Relaxed structures: Ge5C

A uniaxial stress strained Ge5C along [010]. Positive strain is tensile. The atoms and the rest of the lattice relaxed, so that the only stress is the imposed one.

Ge5C (P21), relaxed in r2SCAN:
{"group": "P2_1", "cell": {"a": 5.595, "b": 6.125, "c": 6.089, "beta": 91.71}, "sites": [["C", "2a", 0.3605, 0.4761, 0.8946], ["Ge", "2a", 0.0009, 0.0328, 0.1038], ["Ge", "2a", 0.1385, 0.9553, 0.7125], ["Ge", "2a", 0.1562, 0.7502, 0.3647], ["Ge", "2a", 0.4054, 0.277, 0.634], ["Ge", "2a", 0.4366, 0.2587, 0.1515]]}

Ge5C (P21), relaxed in PBEsol:
{"group": "P2_1", "cell": {"a": 5.602, "b": 5.864, "c": 6.225, "beta": 93.24}, "sites": [["C", "2a", 0.3536, 0.9739, 0.8975], ["Ge", "2a", 0.0056, 0.535, 0.1038], ["Ge", "2a", 0.1378, 0.4411, 0.712], ["Ge", "2a", 0.1838, 0.2303, 0.3675], ["Ge", "2a", 0.3696, 0.8046, 0.6136], ["Ge", "2a", 0.4535, 0.7653, 0.1415]]}

Ge5C (P21), relaxed in HSE06:
{"group": "P2_1", "cell": {"a": 5.571, "b": 6.304, "c": 5.82, "beta": 90.84}, "sites": [["C", "2a", 0.3575, 0.4832, 0.8869], ["Ge", "2a", 0.0093, 0.0242, 0.1068], ["Ge", "2a", 0.1408, 0.9702, 0.7036], ["Ge", "2a", 0.1598, 0.7448, 0.365], ["Ge", "2a", 0.4068, 0.2773, 0.6208], ["Ge", "2a", 0.4107, 0.2502, 0.1512]]}

Ge5C (P21), relaxed in HISS (doubtful: it relaxed to a cell whose proportions differ from the given one's by over 8%):
{"group": "P2_1", "cell": {"a": 5.53, "b": 6.409, "c": 5.702, "beta": 90.05}, "sites": [["C", "2a", 0.356, 0.02, 0.1172], ["Ge", "2a", 0.0128, 0.4844, 0.8993], ["Ge", "2a", 0.1342, 0.5142, 0.3075], ["Ge", "2a", 0.1614, 0.7483, 0.633], ["Ge", "2a", 0.3977, 0.2592, 0.8504], ["Ge", "2a", 0.4101, 0.2239, 0.3866]]}

Ge5C (P21), +1.5% uniaxial strain along [010], relaxed in r2SCAN:
{"group": "P2_1", "cell": {"a": 5.583, "b": 6.218, "c": 5.985, "beta": 91.42}, "sites": [["C", "2a", 0.3586, 0.4788, 0.8913], ["Ge", "2a", 0.0057, 0.0286, 0.1047], ["Ge", "2a", 0.1405, 0.9623, 0.7097], ["Ge", "2a", 0.1564, 0.749, 0.3654], ["Ge", "2a", 0.4072, 0.2764, 0.6298], ["Ge", "2a", 0.4268, 0.2549, 0.1522]]}

Ge5C (P21), +1.5% uniaxial strain along [010], relaxed in PBEsol:
{"group": "P2_1", "cell": {"a": 5.588, "b": 5.956, "c": 6.149, "beta": 92.64}, "sites": [["C", "2a", 0.3568, 0.9754, 0.8965], ["Ge", "2a", 0.0032, 0.5367, 0.1047], ["Ge", "2a", 0.1388, 0.4427, 0.713], ["Ge", "2a", 0.1747, 0.235, 0.3635], ["Ge", "2a", 0.3789, 0.796, 0.6169], ["Ge", "2a", 0.449, 0.7643, 0.1442]]}

Ge5C (P21), +1.5% uniaxial strain along [010], relaxed in HSE06:
{"group": "P2_1", "cell": {"a": 5.56, "b": 6.412, "c": 5.774, "beta": 90.45}, "sites": [["C", "2a", 0.3578, 0.4818, 0.8851], ["Ge", "2a", 0.0099, 0.0212, 0.1052], ["Ge", "2a", 0.1393, 0.9765, 0.6988], ["Ge", "2a", 0.1592, 0.7475, 0.3648], ["Ge", "2a", 0.405, 0.2459, 0.1502], ["Ge", "2a", 0.4086, 0.2771, 0.6178]]}

Ge5C (P21), +1.5% uniaxial strain along [010], relaxed in HISS (doubtful: it relaxed to a cell whose proportions differ from the given one's by over 8%):
{"group": "P2_1", "cell": {"a": 5.519, "b": 6.504, "c": 5.683, "beta": 90.16}, "sites": [["C", "2a", 0.3561, 0.0216, 0.1179], ["Ge", "2a", 0.0133, 0.4869, 0.9013], ["Ge", "2a", 0.1322, 0.5104, 0.3111], ["Ge", "2a", 0.1614, 0.746, 0.633], ["Ge", "2a", 0.3948, 0.2617, 0.8509], ["Ge", "2a", 0.4099, 0.2235, 0.3875]]}

Ge5C (P21), +3% uniaxial strain along [010], relaxed in r2SCAN:
{"group": "P2_1", "cell": {"a": 5.578, "b": 6.31, "c": 5.897, "beta": 91.07}, "sites": [["C", "2a", 0.3574, 0.48, 0.8882], ["Ge", "2a", 0.0085, 0.0252, 0.1048], ["Ge", "2a", 0.14, 0.9693, 0.7057], ["Ge", "2a", 0.157, 0.7492, 0.3655], ["Ge", "2a", 0.4087, 0.2756, 0.6262], ["Ge", "2a", 0.4178, 0.2506, 0.1525]]}

Ge5C (P21), +3% uniaxial strain along [010], relaxed in PBEsol:
{"group": "P2_1", "cell": {"a": 5.568, "b": 6.044, "c": 6.07, "beta": 92.17}, "sites": [["C", "2a", 0.3581, 0.9775, 0.8946], ["Ge", "2a", 0.0038, 0.5366, 0.1066], ["Ge", "2a", 0.1415, 0.4454, 0.714], ["Ge", "2a", 0.1684, 0.237, 0.3619], ["Ge", "2a", 0.3854, 0.7906, 0.6183], ["Ge", "2a", 0.443, 0.7628, 0.1457]]}

Ge5C (P21), +3% uniaxial strain along [010], relaxed in HSE06:
{"group": "P2_1", "cell": {"a": 5.553, "b": 6.507, "c": 5.736, "beta": 90.18}, "sites": [["C", "2a", 0.3574, 0.4804, 0.8836], ["Ge", "2a", 0.0108, 0.0185, 0.1042], ["Ge", "2a", 0.1377, 0.9817, 0.6951], ["Ge", "2a", 0.1589, 0.7497, 0.3649], ["Ge", "2a", 0.4011, 0.2426, 0.1495], ["Ge", "2a", 0.4099, 0.2772, 0.6157]]}

Ge5C (P21), +3% uniaxial strain along [010], relaxed in HISS (doubtful: it relaxed to a cell whose proportions differ from the given one's by over 8%):
{"group": "P2_1", "cell": {"a": 5.51, "b": 6.6, "c": 5.669, "beta": 90.21}, "sites": [["C", "2a", 0.3558, 0.0237, 0.1185], ["Ge", "2a", 0.0133, 0.4888, 0.9029], ["Ge", "2a", 0.1304, 0.5064, 0.314], ["Ge", "2a", 0.1612, 0.7434, 0.6326], ["Ge", "2a", 0.3929, 0.2643, 0.8513], ["Ge", "2a", 0.4102, 0.2234, 0.388]]}

Ge5C (P21), +4.5% uniaxial strain along [010], relaxed in r2SCAN:
{"group": "P2_1", "cell": {"a": 5.571, "b": 6.402, "c": 5.846, "beta": 90.76}, "sites": [["C", "2a", 0.357, 0.4798, 0.8862], ["Ge", "2a", 0.0101, 0.0217, 0.1039], ["Ge", "2a", 0.1392, 0.9756, 0.7017], ["Ge", "2a", 0.1571, 0.7505, 0.3662], ["Ge", "2a", 0.41, 0.2757, 0.6234], ["Ge", "2a", 0.4116, 0.2467, 0.152]]}

Ge5C (P21), +4.5% uniaxial strain along [010], relaxed in PBEsol:
{"group": "P2_1", "cell": {"a": 5.554, "b": 6.132, "c": 6.007, "beta": 91.89}, "sites": [["C", "2a", 0.3591, 0.4789, 0.8929], ["Ge", "2a", 0.0042, 0.0358, 0.1079], ["Ge", "2a", 0.1437, 0.9485, 0.7137], ["Ge", "2a", 0.1644, 0.7383, 0.3609], ["Ge", "2a", 0.39, 0.2872, 0.619], ["Ge", "2a", 0.4382, 0.2613, 0.1467]]}

Ge5C (P21), +4.5% uniaxial strain along [010], relaxed in HSE06:
{"group": "P2_1", "cell": {"a": 5.545, "b": 6.602, "c": 5.716, "beta": 90.03}, "sites": [["C", "2a", 0.3574, 0.4787, 0.8824], ["Ge", "2a", 0.0109, 0.0159, 0.1022], ["Ge", "2a", 0.1359, 0.9864, 0.6914], ["Ge", "2a", 0.159, 0.7519, 0.3653], ["Ge", "2a", 0.3983, 0.2397, 0.1488], ["Ge", "2a", 0.4097, 0.2774, 0.6143]]}

Ge5C (P21), +4.5% uniaxial strain along [010], relaxed in HISS (doubtful: it relaxed to a cell whose proportions differ from the given one's by over 8%):
{"group": "P2_1", "cell": {"a": 5.503, "b": 6.697, "c": 5.654, "beta": 90.3}, "sites": [["C", "2a", 0.3558, 0.026, 0.1195], ["Ge", "2a", 0.0128, 0.4903, 0.9042], ["Ge", "2a", 0.1289, 0.5026, 0.3169], ["Ge", "2a", 0.1608, 0.7408, 0.6326], ["Ge", "2a", 0.3911, 0.2668, 0.8517], ["Ge", "2a", 0.4104, 0.2235, 0.3892]]}

Ge5C (P21), +4.5% uniaxial strain along [010], other dimensions held, relaxed in r2SCAN:
{"group": "P2_1", "cell": {"a": 5.595, "b": 6.402, "c": 6.088, "beta": 91.71}, "sites": [["C", "2a", 0.3597, 0.4762, 0.8931], ["Ge", "2a", 0.0045, 0.022, 0.0972], ["Ge", "2a", 0.1378, 0.9703, 0.7044], ["Ge", "2a", 0.1532, 0.7575, 0.3663], ["Ge", "2a", 0.4111, 0.2755, 0.642], ["Ge", "2a", 0.424, 0.2486, 0.1516]]}

Ge5C (P21), +4.5% uniaxial strain along [010], other dimensions held, relaxed in PBEsol:
{"group": "P2_1", "cell": {"a": 5.603, "b": 6.132, "c": 6.221, "beta": 93.18}, "sites": [["C", "2a", 0.3631, 0.9731, 0.8971], ["Ge", "2a", 0.0048, 0.0376, 0.8988], ["Ge", "2a", 0.1344, 0.4447, 0.7127], ["Ge", "2a", 0.1634, 0.2469, 0.3615], ["Ge", "2a", 0.3892, 0.7859, 0.6306], ["Ge", "2a", 0.4487, 0.7619, 0.146]]}

Ge5C (P21), +4.5% uniaxial strain along [010], other dimensions held, relaxed in HSE06 (doubtful: it relaxed to a cell whose proportions differ from the given one's by over 8%):
{"group": "P2_1", "cell": {"a": 5.571, "b": 6.602, "c": 5.812, "beta": 90.71}, "sites": [["C", "2a", 0.3576, 0.4777, 0.884], ["Ge", "2a", 0.0093, 0.0158, 0.0996], ["Ge", "2a", 0.1344, 0.9857, 0.6927], ["Ge", "2a", 0.1585, 0.7549, 0.3658], ["Ge", "2a", 0.4002, 0.2389, 0.1494], ["Ge", "2a", 0.4096, 0.277, 0.6198]]}

Ge5C (P21), +4.5% uniaxial strain along [010], other dimensions held, relaxed in HISS (doubtful: it relaxed to a cell whose proportions differ from the given one's by over 8%):
{"group": "P2_1", "cell": {"a": 5.531, "b": 6.697, "c": 5.702, "beta": 90.03}, "sites": [["C", "2a", 0.3558, 0.4739, 0.8814], ["Ge", "2a", 0.012, 0.0095, 0.0943], ["Ge", "2a", 0.1279, 0.9977, 0.6835], ["Ge", "2a", 0.1609, 0.7604, 0.3679], ["Ge", "2a", 0.3911, 0.2323, 0.1491], ["Ge", "2a", 0.4106, 0.2762, 0.6139]]}
